Relaxed structures: HfGeSi2O8

One point defect at a time was put into HfGeSi2O8: O vacancy (2-fold site); O vacancy (3-fold site); Si vacancy (site 1 of 2). The perfect cell has 24 atoms. Its lattice was held, and the atoms relaxed.

HfGeSi2O8 (C2), relaxed in PBEsol (VASP):
{"group": "C2", "cell": {"a": 6.47, "b": 10.646, "c": 4.575, "beta": 135.0}, "sites": [["Ge", "2a", 0, 0.5, 0], ["Hf", "2b", 0, 0.75, 0.5], ["O", "4c", 0.1833, 0.3285, 0.4348], ["O", "4c", 0.1859, 0.9287, 0.911], ["O", "4c", 0.2251, 0.5713, 0.5392], ["O", "4c", 0.2485, 0.1715, 0.9318], ["Si", "2a", 0, 0, 0], ["Si", "2b", 0, 0.25, 0.5]]}

A neutral O vacancy (2-fold site) in HfGeSi2O8 (C2), 24-atom cell, relaxed in PBEsol (VASP):
23
Lattice="-2.2876 2.2876 5.3229 2.2876 -2.2876 5.3229 4.5751 4.5751 0" pbc="T T T"
O 1.215 0.917 0.753
O 3.286 3.675 0.77
Hf 2.208 0.057 2.678
Hf 2.361 4.535 2.67
O 0.843 1.286 3.378
O 3.736 3.362 3.462
O 1.384 -1.034 4.582
O 3.076 1.037 4.582
O 1.502 3.539 4.553
O 3.173 5.57 4.614
Si 2.263 2.284 5.361
Ge 4.573 4.537 5.599
O 1.012 1.469 6.107
O 3.53 3.023 6.17
O 1.093 -0.735 7.176
O 1.189 3.654 7.175
O 3.456 5.343 7.162
Si 2.443 0.219 7.8
Si 2.287 4.517 7.986
O 1.468 1.205 8.843
O 3.133 3.389 8.87
Ge 2.268 2.24 10.33
Si 4.553 4.55 10.626

A neutral O vacancy (3-fold site) in HfGeSi2O8 (C2), 24-atom cell, relaxed in PBEsol (VASP):
23
Lattice="-2.2876 2.2876 5.3229 2.2876 -2.2876 5.3229 4.5751 4.5751 0" pbc="T T T"
Ge 2.228 2.342 0.197
O 1.233 0.86 0.721
Si 0.071 2.287 2.683
Si 4.454 2.336 2.671
O 1.163 1.405 3.576
O 3.468 3.277 3.56
O 3.198 0.91 4.53
O 1.268 3.715 4.539
O 3.244 5.484 4.579
Si 2.152 2.268 5.077
Ge 4.673 4.176 5.107
Si 2.608 6.403 5.74
O 5.566 1.564 5.96
O 3.363 3.099 6.081
O 1.103 1.554 6.163
O 3.485 0.811 7.103
O 1.074 3.89 7.067
O 3.151 5.694 7.2
O 1.334 -1.018 7.271
Hf 0.174 2.313 7.888
Hf 4.465 2.393 7.975
O 3.22 3.716 8.746
O 1.345 1.028 8.751

A neutral Si vacancy (site 1 of 2) in HfGeSi2O8 (C2), 24-atom cell, spin-polarized, relaxed in PBEsol (VASP):
23
Lattice="-2.2876 2.2876 5.3229 2.2876 -2.2876 5.3229 4.5751 4.5751 0" pbc="T T T"
O 1.38 1.198 0.857
O 3.195 3.377 0.857
Hf 2.175 0.158 2.645
Hf 2.4 4.418 2.645
O 0.701 1.275 3.437
O 3.875 3.301 3.437
O 1.162 -0.867 4.459
O 3.024 1.075 4.507
O 1.551 3.5 4.507
O 3.413 5.442 4.459
Si 2.288 2.288 5.4
Ge 0 0 5.613
O 0.986 1.54 6.136
O 3.589 3.035 6.136
O 1.019 -0.787 7.143
O 3.556 5.362 7.143
O 3.238 0.884 7.161
O 1.337 3.691 7.161
Si 2.099 0.088 7.998
Si 2.476 4.487 7.998
O 1.38 1.267 8.871
O 3.195 3.309 8.871
Ge 2.288 2.288 10.308
